Orthorhombic Cs2Rb6TeSe3 from first principles

Cs2Rb6TeSe3 was built from CsRb3S2 (P-4m2) by replacing S by Te, then replacing 75% of the Te by Se in an ordered pattern.

HSE06: hybrid DFT, gave the structure
r2SCAN: meta-GGA DFT, relaxed for itself
SevenNet-0: machine-learned potential, relaxed for itself
PBEsol: plane-wave DFT, relaxed for itself

Computing times, on virtual CPUs of a shared AMD EPYC server
Method | k-points | One run
HSE06 | 3×3×3 | 66 s on 4 CPUs
PBEsol | 3×3×3 | 57 s on 1 CPU
r2SCAN | 3×3×3 | 90 s on 1 CPU
SevenNet-0 | n/a | under 1 s on 1 CPU
One run is the wall time to compute the 12-atom cell from scratch, at fixed geometry with those k-points, plus any analysis of its bands, orbitals and charges, which differs between methods.

Spin-orbit coupling is left out of the properties listed below, though the crystal holds Te.

{"space_group": "Fmm2 (No. 42)", "abc_angstrom": [11.731, 11.74, 16.576], "angles": [90, 90, 90], "sites": [["Se", "8b", 0.25, 0.25, 0.1216], ["Se", "4a", 0, 0, 0.8788], ["Te", "4a", 0, 0, 0.3785], ["Rb", "8c", 0, 0.255, 0.2477], ["Rb", "8c", 0, 0.2434, 0.003], ["Rb", "8d", 0.2432, 0, 0.0026], ["Cs", "8d", 0.2581, 0, 0.2465]]}

Property | Method and value
Band gap (eV) | HSE06 gives 2.53, r2SCAN gives 2.09, PBEsol gives 1.72
Formation energy (eV/atom) | HSE06 gives −1.143, r2SCAN gives −1.247, SevenNet-0 gives −1.056, PBEsol gives −1.043
Volume per atom (Å³) | HSE06 gives 47.56, r2SCAN gives 47.35, SevenNet-0 gives 48.60, PBEsol gives 45.35
Mean static permittivity | PBEsol gives 6.4
Bulk modulus (GPa) | SevenNet-0 gives 13, PBEsol gives 14
Harmonic-mean electron mass (m_e) | r2SCAN gives 0.333, PBEsol gives 0.310

In HSE06 the gap is indirect.

At 0 K, HSE06 finds no imaginary vibration at the zone centre. Its HSE06 energy of mixing from CsRb3Te2 and CsRb3Se2 in the P-4m2 structure is +5 meV/atom.